Relaxed structures: MgZnO2

The Mg and Zn atoms of MgZnO2 were arranged in different patterns on the sites that they share. All patterns used one cell of 12 atoms with 6 of these sites, and the atoms and the lattice relaxed.

MgZnO2 (P3m1), P3m1 order with 33% unlike pairs, relaxed in PBE (VASP):
{"group": "P3m1", "cell": {"a": 3.298, "c": 15.644}, "sites": [["Mg", "1a", 0, 0, 0.3315], ["Mg", "1a", 0, 0, 0.9989], ["Mg", "1b", "1/3", "2/3", 0.4971], ["O", "1a", 0, 0, 0.127], ["O", "1a", 0, 0, 0.4592], ["O", "1a", 0, 0, 0.7948], ["O", "1b", "1/3", "2/3", 0.2962], ["O", "1b", "1/3", "2/3", 0.6252], ["O", "1b", "1/3", "2/3", 0.9631], ["Zn", "1a", 0, 0, 0.6657], ["Zn", "1b", "1/3", "2/3", 0.1677], ["Zn", "1b", "1/3", "2/3", 0.8344]]}

MgZnO2 (P3m1), P3m1 order with 50% unlike pairs, relaxed in PBE (VASP):
{"group": "P3m1", "cell": {"a": 3.3, "c": 5.209}, "sites": [["Mg", "1a", 0, 0, 0.9983], ["O", "1a", 0, 0, 0.3829], ["O", "1b", "1/3", "2/3", 0.8911], ["Zn", "1b", "1/3", "2/3", 0.5052]]}

MgZnO2 (P3m1), P3m1 order with 17% unlike pairs, relaxed in PBE (VASP):
{"group": "P3m1", "cell": {"a": 3.297, "c": 15.657}, "sites": [["Mg", "1a", 0, 0, 0.0011], ["Mg", "1a", 0, 0, 0.3314], ["Mg", "1b", "1/3", "2/3", 0.1661], ["O", "1a", 0, 0, 0.1286], ["O", "1a", 0, 0, 0.4594], ["O", "1a", 0, 0, 0.7975], ["O", "1b", "1/3", "2/3", 0.2936], ["O", "1b", "1/3", "2/3", 0.6289], ["O", "1b", "1/3", "2/3", 0.9658], ["Zn", "1a", 0, 0, 0.6683], ["Zn", "1b", "1/3", "2/3", 0.4998], ["Zn", "1b", "1/3", "2/3", 0.8371]]}
